Relaxed structures: BaCu2Bi4

Biaxial strain was applied to BaCu2Bi4 in the (010) plane. Positive strain is tensile. Indices refer to the conventional cell of the ordered crystal (Cmmm). The atoms and the rest of the lattice relaxed, so that the only stress is the imposed one.

BaCu2Bi4 (Cmmm), relaxed in r2SCAN+D3(BJ) (VASP):
{"group": "Cmmm", "cell": {"a": 4.617, "b": 18.225, "c": 4.649}, "sites": [["Ba", "2a", 0, 0, 0], ["Bi", "4i", 0, 0.3385, 0], ["Bi", "4j", 0, 0.1583, 0.5], ["Cu", "4j", 0, 0.4302, 0.5]]}

BaCu2Bi4 (Cmmm), relaxed in rev-vdW-DF2 (VASP):
{"group": "Cmmm", "cell": {"a": 4.654, "b": 18.131, "c": 4.683}, "sites": [["Ba", "2a", 0, 0, 0], ["Bi", "4i", 0, 0.3361, 0], ["Bi", "4j", 0, 0.1608, 0.5], ["Cu", "4j", 0, 0.4305, 0.5]]}

BaCu2Bi4 (Cmmm), -1.6% biaxial strain in the (010) plane, relaxed in r2SCAN+D3(BJ) (VASP):
{"group": "Cmmm", "cell": {"a": 4.544, "b": 18.513, "c": 4.574}, "sites": [["Ba", "2a", 0, 0, 0], ["Bi", "4i", 0, 0.3389, 0], ["Bi", "4j", 0, 0.1587, 0.5], ["Cu", "4j", 0, 0.4316, 0.5]]}

BaCu2Bi4 (Cmmm), -1.6% biaxial strain in the (010) plane, relaxed in rev-vdW-DF2 (VASP):
{"group": "Cmmm", "cell": {"a": 4.58, "b": 18.44, "c": 4.609}, "sites": [["Ba", "2a", 0, 0, 0], ["Bi", "4i", 0, 0.3365, 0], ["Bi", "4j", 0, 0.1606, 0.5], ["Cu", "4j", 0, 0.4319, 0.5]]}

BaCu2Bi4 (Cmmm), -0.8% biaxial strain in the (010) plane, relaxed in r2SCAN+D3(BJ) (VASP):
{"group": "Cmmm", "cell": {"a": 4.581, "b": 18.365, "c": 4.611}, "sites": [["Ba", "2a", 0, 0, 0], ["Bi", "4i", 0, 0.3385, 0], ["Bi", "4j", 0, 0.1584, 0.5], ["Cu", "4j", 0, 0.4309, 0.5]]}

BaCu2Bi4 (Cmmm), -0.8% biaxial strain in the (010) plane, relaxed in rev-vdW-DF2 (VASP):
{"group": "Cmmm", "cell": {"a": 4.617, "b": 18.288, "c": 4.646}, "sites": [["Ba", "2a", 0, 0, 0], ["Bi", "4i", 0, 0.3362, 0], ["Bi", "4j", 0, 0.1606, 0.5], ["Cu", "4j", 0, 0.4312, 0.5]]}

BaCu2Bi4 (Cmmm), +0.8% biaxial strain in the (010) plane, relaxed in r2SCAN+D3(BJ) (VASP):
{"group": "Cmmm", "cell": {"a": 4.655, "b": 18.088, "c": 4.686}, "sites": [["Ba", "2a", 0, 0, 0], ["Bi", "4i", 0, 0.3386, 0], ["Bi", "4j", 0, 0.1582, 0.5], ["Cu", "4j", 0, 0.4296, 0.5]]}

BaCu2Bi4 (Cmmm), +0.8% biaxial strain in the (010) plane, relaxed in rev-vdW-DF2 (VASP):
{"group": "Cmmm", "cell": {"a": 4.691, "b": 17.965, "c": 4.721}, "sites": [["Ba", "2a", 0, 0, 0], ["Bi", "4i", 0, 0.3361, 0], ["Bi", "4j", 0, 0.1612, 0.5], ["Cu", "4j", 0, 0.4298, 0.5]]}

BaCu2Bi4 (Cmmm), +1.6% biaxial strain in the (010) plane, relaxed in r2SCAN+D3(BJ) (VASP):
{"group": "Cmmm", "cell": {"a": 4.692, "b": 17.943, "c": 4.723}, "sites": [["Ba", "2a", 0, 0, 0], ["Bi", "4i", 0, 0.3387, 0], ["Bi", "4j", 0, 0.1583, 0.5], ["Cu", "4j", 0, 0.4287, 0.5]]}

BaCu2Bi4 (Cmmm), +1.6% biaxial strain in the (010) plane, relaxed in rev-vdW-DF2 (VASP):
{"group": "Cmmm", "cell": {"a": 4.729, "b": 17.805, "c": 4.759}, "sites": [["Ba", "2a", 0, 0, 0], ["Bi", "4i", 0, 0.3363, 0], ["Bi", "4j", 0, 0.1616, 0.5], ["Cu", "4j", 0, 0.429, 0.5]]}

BaCu2Bi4 (Cmmm), +1.6% biaxial strain in the (010) plane, other dimensions held, relaxed in r2SCAN+D3(BJ) (VASP):
{"group": "Cmmm", "cell": {"a": 4.692, "b": 18.226, "c": 4.723}, "sites": [["Ba", "2a", 0, 0, 0], ["Bi", "4i", 0, 0.3398, 0], ["Bi", "4j", 0, 0.1571, 0.5], ["Cu", "4j", 0, 0.4291, 0.5]]}

BaCu2Bi4 (Cmmm), +1.6% biaxial strain in the (010) plane, other dimensions held, relaxed in rev-vdW-DF2 (VASP):
{"group": "Cmmm", "cell": {"a": 4.729, "b": 18.131, "c": 4.759}, "sites": [["Ba", "2a", 0, 0, 0], ["Bi", "4i", 0, 0.3372, 0], ["Bi", "4j", 0, 0.1599, 0.5], ["Cu", "4j", 0, 0.4296, 0.5]]}
